Relaxed structures: Fe2SSe

In Fe2SSe, every Fe atom was replaced by Co or Ni. Each began in the structure of Fe2SSe, and the atoms and the lattice relaxed within its symmetry.

Co2SSe (P-4m2), unstable to distortion according to a learned potential, relaxed in PBE (VASP):
{"group": "P-4m2", "cell": {"a": 3.725, "c": 4.769}, "sites": [["Co", "2g", 0, 0.5, 0.7956], ["S", "1a", 0, 0, 0], ["Se", "1c", 0.5, 0.5, 0.5]]}

Ni2SSe (P-4m2), unstable to distortion according to a learned potential, relaxed in PBE (VASP):
{"group": "P-4m2", "cell": {"a": 3.688, "c": 5.133}, "sites": [["Ni", "2g", 0, 0.5, 0.7764], ["S", "1a", 0, 0, 0], ["Se", "1c", 0.5, 0.5, 0.5]]}

Co2SSe (C222), held on the lattice of Fe2SSe, spin-polarized, relaxed in PBE (VASP):
{"group": "C222", "cell": {"a": 5.383, "b": 5.454, "c": 5.139}, "sites": [["Co", "4k", 0.25, 0.25, 0.2225], ["S", "2a", 0, 0, 0], ["Se", "2c", 0, 0.5, 0.5]]}
